Relaxed structures: CrTi3TaC5

In CrTi3TaC5, one Ti atom in 12 (site 3 of 3) was replaced by Nb or Hf. All runs used one cell of 40 atoms, in which the atoms and the lattice relaxed.

CrTi3TaC5 (R3m), spin-polarized, relaxed in r2SCAN:
{"group": "R3m", "cell": {"a": 3.081, "c": 36.993}, "sites": [["C", "3a", 0, 0, 0.0987], ["C", "3a", 0, 0, 0.3027], ["C", "3a", 0, 0, 0.4995], ["C", "3a", 0, 0, 0.6983], ["C", "3a", 0, 0, 0.9005], ["Cr", "3a", 0, 0, 0.0018], ["Ta", "3a", 0, 0, 0.6023], ["Ti", "3a", 0, 0, 0.199], ["Ti", "3a", 0, 0, 0.3984], ["Ti", "3a", 0, 0, 0.7987]]}

Nb substituting for Ti (site 3 of 3) in CrTi3TaC5 (R3m), 1 in 12, spin-polarized, relaxed in r2SCAN:
{"group": "R3m", "cell": {"a": 6.175, "c": 37.078}, "sites": [["C", "3a", 0, 0, 0.0996], ["C", "3a", 0, 0, 0.3015], ["C", "3a", 0, 0, 0.5004], ["C", "3a", 0, 0, 0.6976], ["C", "3a", 0, 0, 0.9011], ["C", "9b", 0.0003, 0.5001, 0.5003], ["C", "9b", 0.0022, 0.5011, 0.9009], ["C", "9b", 0.1667, 0.3334, 0.4329], ["C", "9b", 0.1667, 0.3335, 0.0309], ["C", "9b", 0.1687, 0.3373, 0.6353], ["Cr", "3a", 0, 0, 0.9981], ["Cr", "9b", 0.0024, 0.5012, 0.9988], ["Nb", "3a", 0, 0, 0.602], ["Ta", "3a", 0, 0, 0.3978], ["Ta", "9b", 0.1667, 0.3334, 0.731], ["Ti", "3a", 0, 0, 0.2009], ["Ti", "3a", 0, 0, 0.8008], ["Ti", "9b", 0.0001, 0.5, 0.8008], ["Ti", "9b", 0.1669, 0.3337, 0.9349], ["Ti", "9b", 0.1673, 0.3345, 0.5341]]}

Nb substituting for Ti (site 3 of 3) in CrTi3TaC5 (R3m), 1 in 12, spin-polarized, relaxed in PBEsol (doubtful: the cells may differ in a second way, such as a distortion that only some of them made, so their differences needn't come from the stated change):
{"group": "R3m", "cell": {"a": 6.096, "c": 36.721}, "sites": [["C", "3a", 0, 0, 0.0988], ["C", "3a", 0, 0, 0.3062], ["C", "3a", 0, 0, 0.4994], ["C", "3a", 0, 0, 0.6997], ["C", "3a", 0, 0, 0.9007], ["C", "9b", 0.0003, 0.5001, 0.4996], ["C", "9b", 0.0008, 0.5004, 0.3039], ["C", "9b", 0.0026, 0.5013, 0.9006], ["C", "9b", 0.0087, 0.5044, 0.6964], ["C", "9b", 0.1668, 0.3336, 0.4318], ["Cr", "3a", 0, 0, 0.0047], ["Cr", "9b", 0.186, 0.3719, 0.3327], ["Nb", "3a", 0, 0, 0.3953], ["Ta", "3a", 0, 0, 0.6007], ["Ta", "9b", 0.0005, 0.5003, 0.6033], ["Ti", "3a", 0, 0, 0.1997], ["Ti", "3a", 0, 0, 0.7993], ["Ti", "9b", 0, 0.5, 0.7989], ["Ti", "9b", 0.0017, 0.5008, 0.3988], ["Ti", "9b", 0.167, 0.334, 0.5325]]}

Hf substituting for Ti (site 3 of 3) in CrTi3TaC5 (R3m), 1 in 12, spin-polarized, relaxed in r2SCAN:
{"group": "R3m", "cell": {"a": 6.186, "c": 37.152}, "sites": [["C", "3a", 0, 0, 0.0995], ["C", "3a", 0, 0, 0.3016], ["C", "3a", 0, 0, 0.5002], ["C", "3a", 0, 0, 0.6975], ["C", "3a", 0, 0, 0.9009], ["C", "9b", 0.0006, 0.5003, 0.5], ["C", "9b", 0.0061, 0.503, 0.9004], ["C", "9b", 0.1668, 0.3336, 0.4329], ["C", "9b", 0.167, 0.334, 0.0312], ["C", "9b", 0.1715, 0.3431, 0.6361], ["Cr", "3a", 0, 0, 0.9978], ["Cr", "9b", 0.0062, 0.5031, 0.9992], ["Hf", "3a", 0, 0, 0.6022], ["Ta", "3a", 0, 0, 0.3984], ["Ta", "9b", 0.0001, 0.5, 0.3978], ["Ti", "3a", 0, 0, 0.2006], ["Ti", "3a", 0, 0, 0.8007], ["Ti", "9b", 0.0002, 0.5001, 0.8008], ["Ti", "9b", 0.167, 0.334, 0.9346], ["Ti", "9b", 0.1674, 0.3347, 0.5339]]}

Hf substituting for Ti (site 3 of 3) in CrTi3TaC5 (R3m), 1 in 12, spin-polarized, relaxed in PBEsol (doubtful: the cells may differ in a second way, such as a distortion that only some of them made, so their differences needn't come from the stated change):
{"group": "R3m", "cell": {"a": 6.11, "c": 36.773}, "sites": [["C", "3a", 0, 0, 0.1995], ["C", "3a", 0, 0, 0.4009], ["C", "3a", 0, 0, 0.599], ["C", "3a", 0, 0, 0.8066], ["C", "3a", 0, 0, 0.9997], ["C", "9b", 0, 0.5, 0.9999], ["C", "9b", 0.0018, 0.5009, 0.8035], ["C", "9b", 0.0029, 0.5014, 0.4006], ["C", "9b", 0.0151, 0.5076, 0.1959], ["C", "9b", 0.1687, 0.3375, 0.9324], ["Cr", "3a", 0, 0, 0.5042], ["Cr", "9b", 0.1874, 0.3748, 0.8321], ["Hf", "3a", 0, 0, 0.895], ["Ta", "3a", 0, 0, 0.1005], ["Ta", "9b", 0.0005, 0.5002, 0.1034], ["Ti", "3a", 0, 0, 0.2996], ["Ti", "3a", 0, 0, 0.6997], ["Ti", "9b", 0.0002, 0.5001, 0.2991], ["Ti", "9b", 0.0019, 0.5009, 0.899], ["Ti", "9b", 0.1671, 0.3341, 0.0326]]}
